Relaxed structures: TaNb2CN2

The amount of Hf in strained TaNb2CN2 was varied, by putting it in place of one Nb atom (site 2 of 2) in cells of 30 and 12 atoms. In each cell the atoms and the lattice normal to the strained plane relaxed.

TaNb2CN2 (Imm2), under +1.5% of biaxial strain in the (001) plane (on the ordered crystal's own axes), relaxed in PBEsol (Quantum ESPRESSO):
{"group": "Imm2", "cell": {"a": 3.148, "b": 4.445, "c": 9.339}, "sites": [["C", "2a", 0, 0, 0.3372], ["N", "2a", 0, 0, 0.0021], ["N", "2a", 0, 0, 0.6593], ["Nb", "2b", 0, 0.5, 0.3297], ["Nb", "2b", 0, 0.5, 0.6789], ["Ta", "2b", 0, 0.5, 0.9929]]}

TaNb2CN2 (Imm2), under +1.5% of biaxial strain in the (001) plane (on the ordered crystal's own axes), relaxed in r2SCAN (GPAW):
{"group": "Imm2", "cell": {"a": 3.148, "b": 4.445, "c": 9.519}, "sites": [["C", "2a", 0, 0, 0.3377], ["N", "2a", 0, 0, 0.0049], ["N", "2a", 0, 0, 0.655], ["Nb", "2b", 0, 0.5, 0.3297], ["Nb", "2b", 0, 0.5, 0.6848], ["Ta", "2b", 0, 0.5, 0.9879]]}

TaNb2CN2 (Imm2), under +1.5% of biaxial strain in the (001) plane (on the ordered crystal's own axes), relaxed in optB88-vdW (SIESTA):
{"group": "Imm2", "cell": {"a": 3.148, "b": 4.445, "c": 9.6}, "sites": [["C", "2a", 0, 0, 0.3383], ["N", "2a", 0, 0, 0.004], ["N", "2a", 0, 0, 0.6557], ["Nb", "2b", 0, 0.5, 0.3292], ["Nb", "2b", 0, 0.5, 0.6832], ["Ta", "2b", 0, 0.5, 0.9896]]}

Hf substituting for Nb (site 2 of 2) in TaNb2CN2 (Imm2), under +1.5% of biaxial strain in the (001) plane (on the ordered crystal's own axes), 10% Hf, relaxed in PBEsol (Quantum ESPRESSO):
30
Lattice="4.7226 -2.2224 4.6782 4.7226 -2.2224 -4.6782 6.2968 4.4448 0" pbc="T T T"
N 11.022 2.214 -4.641
N 6.288 0.035 -3.208
N 9.453 -0.014 -3.165
Nb 6.303 -2.171 -3.017
Nb 9.427 2.231 -3.005
Nb 4.765 -0.045 -1.596
Nb 7.805 0.016 -1.596
Hf 11.019 0 -1.571
C 7.871 -2.222 -1.522
C 11.016 2.212 -1.525
C 7.875 2.251 -1.523
Ta 6.297 -2.203 -0.068
Ta 9.445 -2.242 -0.068
Ta 6.297 2.222 -0.088
Ta 9.435 2.266 -0.054
N 3.148 0 -0.009
N 6.294 0.009 0.037
N 9.434 0.005 0.007
N 12.605 -0.005 0.007
N 7.871 -2.222 1.507
N 7.863 2.237 1.513
N 11.029 2.187 1.47
Nb 4.716 -0.051 1.661
Nb 7.889 -0.009 1.673
Nb 11.019 0 1.684
Nb 6.255 -2.177 3.082
Nb 9.511 2.206 3.083
C 6.3 0.011 3.153
C 9.441 -0.029 3.156
Ta 7.881 -0.044 4.624

Hf substituting for Nb (site 2 of 2) in TaNb2CN2 (Imm2), under +1.5% of biaxial strain in the (001) plane (on the ordered crystal's own axes), 10% Hf, relaxed in optB88-vdW (SIESTA):
30
Lattice="4.7226 -2.2224 4.8057 4.7226 -2.2224 -4.8057 6.2968 4.4448 0" pbc="T T T"
N 11.019 2.215 -4.74
N 6.293 0.024 -3.338
N 9.452 -0.007 -3.265
Nb 6.301 -2.187 -3.063
Nb 9.424 2.237 -3.046
C 7.871 -2.222 -1.555
Nb 4.8 -0.039 -1.646
Nb 7.773 0.007 -1.645
Hf 11.019 0 -1.618
C 7.864 2.244 -1.553
C 11.015 2.21 -1.555
Ta 6.299 -2.208 -0.095
Ta 9.443 -2.237 -0.095
Ta 6.297 2.222 -0.103
Ta 9.432 2.255 -0.094
N 3.148 0 0.001
N 9.434 0.005 0.01
N 12.605 -0.005 0.01
N 6.297 0.007 0.065
N 7.871 -2.222 1.527
N 7.865 2.229 1.54
N 11.024 2.199 1.468
Nb 4.718 -0.036 1.743
Nb 7.892 -0.014 1.76
Nb 11.019 0 1.751
Nb 6.22 -2.183 3.16
Nb 9.543 2.215 3.161
C 6.301 0.012 3.25
C 9.452 -0.022 3.253
Ta 7.884 -0.033 4.712

Hf substituting for Nb (site 2 of 2) in TaNb2CN2 (Imm2), under +1.5% of biaxial strain in the (001) plane (on the ordered crystal's own axes), 25% Hf, relaxed in PBEsol (Quantum ESPRESSO):
12
Lattice="-1.5742 2.2224 4.6836 1.5742 -2.2224 4.6836 3.1484 4.4448 0" pbc="T T T"
N 3.146 4.44 0.01
N 1.604 2.224 1.506
Nb 0 2.222 3.076
Hf 3.148 2.222 3.103
C 0.023 0.006 3.16
Ta 1.574 4.445 4.591
Ta 1.574 0 4.679
N 1.577 2.227 4.694
N 3.119 4.443 6.189
Nb 0 2.222 6.318
Nb 3.148 2.222 6.35
C 1.551 2.216 7.844

Hf substituting for Nb (site 2 of 2) in TaNb2CN2 (Imm2), under +1.5% of biaxial strain in the (001) plane (on the ordered crystal's own axes), 25% Hf, relaxed in r2SCAN (GPAW):
12
Lattice="-1.5742 2.2224 4.7583 1.5742 -2.2224 4.7583 3.1484 4.4448 0" pbc="T T T"
N 3.144 4.443 0.035
N 1.596 2.222 1.491
Nb 0 2.222 3.127
Hf 3.148 2.222 3.147
C 0.023 0.004 3.216
Ta 1.574 4.445 4.624
Ta 1.574 0 4.695
N 1.579 2.224 4.793
N 3.126 4.446 6.25
Nb 0 2.222 6.484
Nb 3.148 2.222 6.506
C 1.551 2.218 7.974

Hf substituting for Nb (site 2 of 2) in TaNb2CN2 (Imm2), under +1.5% of biaxial strain in the (001) plane (on the ordered crystal's own axes), 25% Hf, relaxed in optB88-vdW (SIESTA):
12
Lattice="-1.5742 2.2224 4.7929 1.5742 -2.2224 4.7929 3.1484 4.4448 0" pbc="T T T"
N 3.144 4.44 0.018
N 1.605 2.224 1.52
Nb 0 2.222 3.14
C 0.022 0.003 3.245
Hf 3.148 2.222 3.168
Ta 1.574 4.445 4.677
Ta 1.574 0 4.765
N 1.579 2.227 4.811
N 3.117 4.443 6.313
Nb 0 2.222 6.504
Nb 3.148 2.222 6.526
C 1.552 2.22 8.038
